Crystal record: IrIn2BiO8 (Cmmm)

The starting structure is a calculated one from the Alexandria database (agm004902149).

HSE06: hybrid DFT (our DFT code), gave the structure
r2SCAN: meta-GGA DFT (our DFT code), relaxed for itself
MACE-MPA-0: machine-learned potential, relaxed for itself
r2SCAN+rVV10: meta-GGA DFT (our DFT code), at the HSE06 geometry

Computing times, on virtual CPUs of a shared AMD EPYC server
Method | k-points | One run
HSE06 (our DFT code) | 7×7×5 | 99 s on 8 CPUs
r2SCAN (our DFT code) | 7×7×5 | 84 s on 1 CPU
r2SCAN+rVV10 (our DFT code) | 7×7×5 | 81 s on 1 CPU
mBEEF (VASP) | 7×7×5 | not given
MACE-MPA-0 | n/a | under 1 s on 1 CPU
One run is the wall time to compute the 12-atom cell from scratch, at fixed geometry with those k-points, plus any analysis of its bands, orbitals and charges, which differs between methods.

Spin-orbit coupling is left out of the properties listed below, though the crystal holds Bi and Ir. Bulk IrIn2BiO8 was computed with parallel spins. At its relaxed geometry under PBEsol, the lower of two antiparallel starts ends about 25 meV per magnetic atom lower, so the moment, gap and stability given are not the ground state's. That test may not hold for HSE06, which finds much larger moments.

Property | HSE06 | r2SCAN | MACE-MPA-0 | r2SCAN+rVV10
Band gap (eV) | 1.40 | 0.22 | n/a | 0.19
Formation energy (eV/atom) | −1.078 | −1.283 | −1.284 | n/a
Spin moment per atom (μB) | 0.17 | 0.17 | n/a | 0.17
Volume per atom (Å³) | 12.52 | 12.67 | 13.25 | n/a
Bulk modulus (GPa) | n/a | n/a | 136 | n/a
Shear modulus (GPa) | n/a | n/a | 58 | n/a

At 0 K, PBEsol in our DFT code finds no imaginary vibration at the zone centre.

The crystal is orthorhombic, Cmmm (No. 65), with a = 6.703 Å, b = 6.909 Å, c = 6.486 Å. Its sites are O 4g (0.306, 0, 0), 4h (0.284, 0, 1/2), 8n (0, 0.183, 0.267); In 4l (0, 1/2, 0.256); Ir 2d (0, 0, 1/2); Bi 2a (0, 0, 0).